Tetragonal Pb5SSe2Te2 from first principles

The starting structure is that of PbSe (Fm-3m), with 1/5 of the Se replaced by S and 2/5 of the Se replaced by Te in one ordered arrangement.

Method
HSE06: hybrid DFT (our DFT code), gave the structure
r2SCAN: meta-GGA DFT (our DFT code), relaxed for itself

Computing times, on virtual CPUs of a shared AMD EPYC server
Method | k-points | One run
HSE06 (our DFT code) | 6×6×6 | 58 s on 12 CPUs
r2SCAN (our DFT code) | 6×6×6 | 98 s on 1 CPU
r2SCAN+SOC (our DFT code) | 6×6×6 | 2.4 min on 2 CPUs
TM (VASP) | 6×6×6 | not given
CAM-B3LYP+SOC (our DFT code) | 4×4×4 | 4.6 min on 16 CPUs
One run is the wall time to compute the 10-atom cell from scratch, at fixed geometry with those k-points, plus any analysis of its bands, orbitals and charges, which differs between methods. Semilocal runs correct the energies, forces and stresses of CAM-B3LYP+SOC (our DFT code) for a coarse k-mesh, and a single run's time leaves them out.

Spin-orbit coupling is left out of the properties listed below, though the crystal holds Pb and Te. The formation energy's elemental references include the S8 molecule.

Structure
The crystal is tetragonal (I4mm). Its primitive cell in JSON:
{"lattice_angstrom": [[0.0, -4.4434, 0.0], [-4.4434, 0.0, 0.0], [2.2217, -2.2217, -15.9364]], "species": ["S", "Se", "Se", "Te", "Te", "Pb", "Pb", "Pb", "Pb", "Pb"], "fractional": [[0.7009, 0.2991, 0.5981], [0.9028, 0.0972, 0.1943], [0.1052, 0.8948, 0.7895], [0.3024, 0.6976, 0.3952], [0.5056, 0.4944, 0.9889], [0.9939, 0.0061, 0.0121], [0.4002, 0.5998, 0.1996], [0.7894, 0.2106, 0.4212], [0.1954, 0.8046, 0.6091], [0.6041, 0.3959, 0.7919]]}

Properties
Property | HSE06 | r2SCAN
Band gap (eV) | 0.91 | 0.77
Formation energy (eV/atom) | −0.506 | −0.576
Volume per atom (Å³) | 31.46 | 31.58
Harmonic-mean electron mass (m_e) | n/a | 0.505

In HSE06 the gap is nearly direct. CAM-B3LYP typically makes a semiconductor's gap 2.5 eV too wide. The hybrid CAM-B3LYP+SOC in our DFT code disagrees on the band gap, giving 2.60 eV. r2SCAN+SOC in our DFT code disagrees on the harmonic-mean electron mass, giving 0.140 m_e.

Stability
The polar vibrations of monochalcogenides of Ge, Sn or Pb are sensitive to the pseudopotential, the basis and, with a narrow gap or none, the k-mesh. Under one functional, two programs can differ on them by tens of cm⁻¹, and even on whether the cell is stable, so a difference between methods needn't come from the functional. At 0 K, PBEsol in our DFT code finds it unstable, with imaginary vibration at the zone centre (down to 52i cm⁻¹).